Computed properties of Ca2AlGaN2 (I-4m2)

This crystal was derived from Ca2InGaN2 (P4mm) by replacing In by Al, then rearranging the Ga and Al atoms into a pattern of space group I-4m2.

The geometry is from r2SCAN (VASP, 520 eV cutoff) under symmetry constraints. Single-point runs followed with the hybrid HSE06 (VASP). Values from PBEsol (VASP) follow a separate relaxation.

Computing times, on virtual CPUs of a shared AMD EPYC server
Method | k-points | One run
r2SCAN (VASP) | 5×5×5 | 3.2 min on 16 CPUs
PBEsol (VASP) | 5×5×5 | 2.2 min on 8 CPUs
r2SCAN-L (VASP) | 5×5×5 | 18 min on 12 CPUs
HSE06 (VASP) | 6×6×6 | 3.4 h on 16 CPUs
One run is the wall time to compute the 24-atom cell from scratch, at fixed geometry with those k-points, plus any analysis of its bands, orbitals and charges, which differs between methods. HSE06 (VASP) takes its exact exchange from every second k-point along each axis.

HSE06 tends to make a metal's bands too wide and its moments too large, so a GGA is often nearer to measurement. The density of states is a broadened average over interpolated bands, and can be 20% or more from the value at the Fermi level itself. The k-mesh alone can make changes of about 3% in the density of states, so its trend here is hardly resolved.

data_Ca2AlGaN2
_symmetry_space_group_name_H-M 'I-4m2'
_symmetry_Int_Tables_number 119
_cell_length_a 7.11
_cell_length_b 7.11
_cell_length_c 15.169
_cell_angle_alpha 90
_cell_angle_beta 90
_cell_angle_gamma 90
loop_
_atom_site_label
_atom_site_fract_x
_atom_site_fract_y
_atom_site_fract_z
N1 0.2498 0 0.3362
N2 0 0.2504 0.1626
Ca1 0.25 0 0.177
Ca2 0 0.2495 0.3243
Ga1 0.2541 0 0.4586
Al1 0 0.2492 0.0445

At 0 K, the machine-learned potential PET-MAD-S 1.6 finds no imaginary vibration at the zone centre. In r2SCAN another ordering, of space group P4mm, lies 5 meV/atom lower.

Property | Method and value
Formation energy (eV/atom) | r2SCAN gives −0.918, PBEsol gives −0.854
Volume per atom (Å³) | r2SCAN gives 15.98, PBEsol gives 15.63
Density of states within 0.4 eV of E_F (states/eV per atom) | r2SCAN gives 0.16, HSE06 gives 0.10, PBEsol gives 0.17

It has no band gap in r2SCAN. It has none in HSE06 either. With 6×6×6 k-points in place of 5×5×5, r2SCAN gives a density of states within 0.4 eV of E_F of 0.13 states/eV per atom.